Relaxed structures: MgZnO2

One point defect at a time was put into MgZnO2: Mg vacancy; H interstitial. The perfect cell has 32 atoms. Its lattice was held, and the atoms relaxed.

A neutral H interstitial in MgZnO2 (Pmc21), 32-atom cell, relaxed in PBE (VASP):
33
Lattice="0 5.6772 5.2328 0 -5.6772 5.2328 6.6101 0 5.2328" pbc="T T T"
Zn 1.653 1.051 2.683
O 1.653 -0.96 3.072
Mg 0.005 -3.852 5.206
Zn 1.653 -0.946 5.15
Zn 4.995 -0.943 5.215
Mg 3.333 1.889 5.201
O 0.003 -1.931 5.729
O 3.302 -1.931 5.729
O 1.653 0.971 5.712
O 4.959 0.954 5.812
O 1.653 -4.708 5.861
Zn 1.653 4.701 5.965
Mg 3.369 -1.902 7.703
Zn 1.653 1.09 7.696
Zn 4.958 0.936 7.818
Mg 6.538 -1.915 7.955
Mg 3.377 3.763 7.955
O 1.653 -0.954 8.166
O 3.336 -3.722 8.449
O 4.908 -0.956 8.44
O 6.579 1.956 8.449
O 5.007 4.721 8.44
O 0.007 1.867 8.463
O 3.298 1.867 8.463
H 1.653 -0.863 9.148
Zn 4.92 -0.943 10.448
Mg 3.3 1.825 10.439
Mg 6.582 1.889 10.434
O 4.956 0.954 11.045
O 3.347 -1.951 11.176
O 6.568 3.726 11.176
Mg 6.547 -1.902 12.936
Zn 4.957 0.936 13.051
